Crystal record: RbCs2Bi (Fm-3m)

RbCs2Bi was modelled from RbNa2Bi (Fm-3m) by replacing Na by Cs.

Method
HSE06: hybrid DFT (VASP), gave the structure
r2SCAN: meta-GGA DFT (VASP), relaxed for itself
LDA (VWN)+SOC: all-electron DFT (FLEUR), at the HSE06 geometry
PET-OMAD-S: machine-learned potential, relaxed for itself

Computing times, on virtual CPUs of a shared Intel Xeon server
Method | k-points | One run
HSE06 (VASP) | 4×4×4 | not given
r2SCAN (VASP) | 8×8×8 | not given
LDA (VWN)+SOC (FLEUR) | 8×8×8 | 6 min on 6 CPUs
r2SCAN+D3(BJ) (GPAW) | 8×8×8 | not given
PET-OMAD-S | n/a | under 1 s on 1 CPU
One run is the wall time to compute the 4-atom cell from scratch, at fixed geometry with those k-points, plus any analysis of its bands, orbitals and charges, which differs between methods. Semilocal runs correct the energies, forces and stresses of HSE06 (VASP) for a coarse k-mesh, and a single run's time leaves them out.

A machine-learned potential finds that this structure, once disturbed, distorts and gains at least 22 meV per atom. The Fermi velocity is from interpolated bands, which at times puts it 10 to 20% too low. The density of states is a broadened average over interpolated bands, and can be 20% or more from the value at the Fermi level itself. A review of the runs doubts the band gap from LDA (VWN)+SOC (FLEUR), as the result may owe much to the strain of another method's geometry.

Structure
Cubic, Fm-3m (No. 225), with a = 9.337 Å
Cs 8c (1/4, 1/4, 1/4)
Rb 4a (0, 0, 0)
Bi 4b (0, 0, 1/2)

Stability
At 0 K, PBEsol in the program VASP finds almost no stiffness against one strain, though local-orbital LDA in the program SIESTA finds no imaginary vibration at the zone centre.

Properties
Band gap (eV): HSE06 gives 0.45, r2SCAN gives 0.44, LDA (VWN)+SOC gives 0.00
Formation energy (eV/atom): HSE06 gives −0.334, r2SCAN gives −0.443, PET-OMAD-S gives −0.324
Volume per atom (Å³): HSE06 gives 50.87, r2SCAN gives 50.77, PET-OMAD-S gives 47.82
Density of states at E_F (states/eV per atom): LDA (VWN)+SOC gives 0.28
Highest phonon at Γ (cm⁻¹): PET-OMAD-S gives 66
Mean Fermi velocity (10⁵ m/s): LDA (VWN)+SOC gives 1.9

In HSE06 the gap is indirect; the valence edge is mainly Bi p; the conduction edge is mainly Bi s, Cs s and Rb s.